Computed properties of Mg2Al3GaS4Se4 (P1)

This crystal was modelled from MnGa2S2Se2 (P1) by replacing Mn by Mg, then replacing 75% of the Ga by Al in an ordered pattern.

HSE06: hybrid DFT (our DFT code), gave the structure
r2SCAN: meta-GGA DFT (our DFT code), relaxed for itself
PET-OMAD-S: machine-learned potential, relaxed for itself

Computing times, on virtual CPUs of a shared AMD EPYC server
Method | k-points | One run
HSE06 (our DFT code) | 5×4×4 | 80 s on 6 CPUs
r2SCAN (our DFT code) | 5×4×4 | 3.2 min on 1 CPU
mBJ (VASP) | 5×4×4 | not given
TASK (VASP) | 5×4×4 | not given
DD-RSH-CAM (our DFT code) | 3×3×2 | 84 s on 2 CPUs
PET-OMAD-S | n/a | under 1 s on 1 CPU
One run is the wall time to compute the 14-atom cell from scratch, at fixed geometry with those k-points, plus any analysis of its bands, orbitals and charges, which differs between methods. One run of DD-RSH-CAM (our DFT code) leaves out the run for its permittivity.

The formation energy's elemental references include the S8 molecule.

The crystal is triclinic (P1). Its primitive cell in extended XYZ format, in Å:
14
Lattice="2.8687 -2.7462 5.2356 -2.786 2.938 5.2411 -5.6392 -5.6766 -0.0079" pbc="T T T"
S -1.296 -4.186 6.554
S -1.317 1.472 6.564
S -4.307 -4.118 3.912
S -1.466 -1.168 9.144
Mg -2.768 -8.406 5.238
Mg -2.774 -2.717 5.241
Ga -2.697 -5.452 7.852
Al 0.09 -2.711 2.613
Al -5.595 -5.441 5.222
Al 0.051 -5.441 5.227
Se -1.286 -1.166 3.81
Se -4.084 -3.896 9.057
Se -4.254 -1.13 6.653
Se -4.261 -6.828 6.644

Property | HSE06 | r2SCAN | PET-OMAD-S
Band gap (eV) | 3.85 | 3.42 | n/a
Formation energy (eV/atom) | −1.172 | −1.219 | −1.006
Volume per atom (Å³) | 24.00 | 23.89 | 23.32
Bulk modulus (GPa) | n/a | n/a | 38
Harmonic-mean electron mass (m_e) | 0.268 | 0.319 | n/a

In HSE06 the gap is nearly direct in this ordered cell. TASK in the program VASP disagrees on the harmonic-mean electron mass, giving 0.845 m_e.

At 0 K, PBEsol in our DFT code finds no imaginary vibration at the zone centre.